Relaxed structures: S

A uniaxial stress strained pure S along [0001]. Positive strain is tensile. The atoms and the rest of the lattice relaxed, so that the only stress is the imposed one.

S (P3221), relaxed in HSE06+D3 (VASP):
{"group": "P3_221", "cell": {"a": 8.029, "c": 4.326}, "sites": [["S", "3a", 0, 0.1042, "1/3"], ["S", "6c", 0.2338, 0.6744, 0.079]]}

S (P3221), relaxed in rev-vdW-DF2 (Quantum ESPRESSO) (doubtful: it relaxed to a cell whose proportions differ from the given one's by over 8%):
{"group": "P3_221", "cell": {"a": 7.488, "c": 4.401}, "sites": [["S", "3a", 0, 0.1155, "1/3"], ["S", "6c", 0.2312, 0.6878, 0.096]]}

S (P3221), +0.5% uniaxial strain along [0001], relaxed in HSE06+D3 (VASP):
{"group": "P3_221", "cell": {"a": 8.02, "c": 4.348}, "sites": [["S", "3a", 0, 0.104, "1/3"], ["S", "6c", 0.2362, 0.6785, 0.0863]]}

S (P3221), +0.5% uniaxial strain along [0001], relaxed in rev-vdW-DF2 (Quantum ESPRESSO) (doubtful: it relaxed to a cell whose proportions differ from the given one's by over 8%):
{"group": "P3_221", "cell": {"a": 7.48, "c": 4.423}, "sites": [["S", "3a", 0, 0.1153, "1/3"], ["S", "6c", 0.2312, 0.6875, 0.0966]]}

S (P3221), +0.5% uniaxial strain along [0001], relaxed in r2SCAN+D3(BJ) (VASP):
{"group": "P3_221", "cell": {"a": 7.532, "c": 4.377}, "sites": [["S", "3a", 0, 0.112, "1/3"], ["S", "6c", 0.2338, 0.6867, 0.094]]}

S (P3221), +1% uniaxial strain along [0001], relaxed in HSE06+D3 (VASP):
{"group": "P3_221", "cell": {"a": 8.012, "c": 4.37}, "sites": [["S", "3a", 0, 0.1038, "1/3"], ["S", "6c", 0.2369, 0.6792, 0.0873]]}

S (P3221), +1% uniaxial strain along [0001], relaxed in rev-vdW-DF2 (Quantum ESPRESSO) (doubtful: it relaxed to a cell whose proportions differ from the given one's by over 8%):
{"group": "P3_221", "cell": {"a": 7.472, "c": 4.445}, "sites": [["S", "3a", 0, 0.1151, "1/3"], ["S", "6c", 0.2313, 0.6874, 0.0971]]}

S (P3221), +1% uniaxial strain along [0001], relaxed in r2SCAN+D3(BJ) (VASP):
{"group": "P3_221", "cell": {"a": 7.524, "c": 4.399}, "sites": [["S", "3a", 0, 0.1118, "1/3"], ["S", "6c", 0.2341, 0.6869, 0.0948]]}

S (P3221), +1.5% uniaxial strain along [0001], relaxed in HSE06+D3 (VASP):
{"group": "P3_221", "cell": {"a": 8.009, "c": 4.391}, "sites": [["S", "3a", 0, 0.1036, "1/3"], ["S", "6c", 0.2385, 0.6816, 0.0908]]}

S (P3221), +1.5% uniaxial strain along [0001], relaxed in rev-vdW-DF2 (Quantum ESPRESSO) (doubtful: it relaxed to a cell whose proportions differ from the given one's by over 8%):
{"group": "P3_221", "cell": {"a": 7.463, "c": 4.467}, "sites": [["S", "3a", 0, 0.1148, "1/3"], ["S", "6c", 0.2314, 0.6871, 0.0975]]}

S (P3221), +1.5% uniaxial strain along [0001], relaxed in r2SCAN+D3(BJ) (VASP):
{"group": "P3_221", "cell": {"a": 7.517, "c": 4.421}, "sites": [["S", "3a", 0, 0.1116, "1/3"], ["S", "6c", 0.2343, 0.6869, 0.0953]]}

S (P3221), +1.5% uniaxial strain along [0001], other dimensions held, relaxed in HSE06+D3 (VASP):
{"group": "P3_221", "cell": {"a": 8.033, "c": 4.391}, "sites": [["S", "3a", 0, 0.1033, "1/3"], ["S", "6c", 0.2391, 0.6822, 0.0914]]}

S (P3221), +1.5% uniaxial strain along [0001], other dimensions held, relaxed in rev-vdW-DF2 (Quantum ESPRESSO) (doubtful: it relaxed to a cell whose proportions differ from the given one's by over 8%):
{"group": "P3_221", "cell": {"a": 7.487, "c": 4.467}, "sites": [["S", "3a", 0, 0.1145, "1/3"], ["S", "6c", 0.2315, 0.6869, 0.0972]]}

S (P3221), +1.5% uniaxial strain along [0001], other dimensions held, relaxed in r2SCAN+D3(BJ) (VASP):
{"group": "P3_221", "cell": {"a": 7.538, "c": 4.421}, "sites": [["S", "3a", 0, 0.1113, "1/3"], ["S", "6c", 0.2346, 0.6869, 0.0952]]}
